Magnetic moments of LiCoSnO4 (Imma)

The starting structure is Materials Project mp-753496.

VASP relaxed the atoms and the lattice in PBE+U, with PBE PAW potentials (Li_sv, O, Co, Sn_d), a 520 eV cutoff, Gaussian smearing of 0.05 eV, U = 3.32 eV on Co d and 5×5×5 k-points along the computed cell's own vectors. r2SCAN was run once at that geometry, with no U, from the same starting spins. The spins are collinear and spin–orbit coupling is left out, so no moment has an orbital part. An atom's moment is the part within a sphere round it, so the atoms' moments needn't add up to the cell's.

Computing times, on virtual CPUs of a shared Intel Xeon server
Method | k-points | Work | Runs | Total CPU time
PBE+U (VASP) | 5×5×5 | 1 cell of 14 atoms, relaxed | 14 | 5.6 h
r2SCAN (VASP) | 5×5×5 | 1 cell of 14 atoms, fixed geometry | 1 | 22 min
A total includes any relaxation, mostly from another method's geometry, and further runs for band edges, spin states, other properties or references, whose cells and meshes can differ.

The PBE+U formation energy is against the pure elements, each relaxed by the same method but with no U on Co. It includes the fitted corrections of Wang et al. (2021) that the Materials Project uses: −0.687 eV for each O and −1.638 eV for each Co. In a test on known compounds, such values lay typically 0.05 eV per atom from measured enthalpies, and over 0.18 in one case of ten. It doesn't show whether the crystal is stable against other compounds.

The crystal is orthorhombic (Imma). Its 14-atom cell in POSCAR format:
LiCoSnO4
1.0
-2.9218 3.1411 4.2066
2.9218 -3.1411 4.2066
2.9218 3.1411 -4.2066
Li O Co Sn
2 8 2 2
Direct
0.1288 0.3788 0.75
0.8712 0.6212 0.25
0.7139 0.7544 0.9595
0.295 0.7544 0.5405
0.705 0.2456 0.4595
0.2861 0.2456 0.0405
0.733 0.7444 0.5114
0.733 0.2216 0.9886
0.267 0.7784 0.0114
0.267 0.2556 0.4886
0.5 0 0
0.5 0.5 0.5
0 0 0
0.5 0 0.5

Spin moments in μB, in the same order of atoms:
PBE+U: 0.00 0.00 0.00 0.00 0.00 0.00 0.00 0.00 0.00 0.00 0.00 0.00 0.00 0.00
r2SCAN: 0.00 0.00 0.00 0.00 0.00 0.00 0.00 0.00 0.00 0.00 0.00 0.00 0.00 0.00

Property | Method and value
Net spin moment of the 14-atom cell | PBE+U gives 0.00 μB, r2SCAN gives 0.00 μB
Formation energy | PBE+U gives −1.892 eV/atom
Volume | PBE+U gives 11.03 Å³ per atom

In PBE+U the state given has no atom with a moment of 0.1 μB or more, and a gap at the computed k-points. Its spins started with sizes of 0.6 μB on Co. The crystal was first relaxed from a start with parallel spins, and two other patterns of signs were then tried at that geometry. Both ended with much the same moments as the first. An order that wasn't tried may lie lower. The same was done from high starting moments on Co, which ended 60 meV per atom higher, with up to 3.1 μB on Co. The relaxation kept the symmetry of the atoms and their starting spins. Any distortions of under 0.02 Å were then averaged out.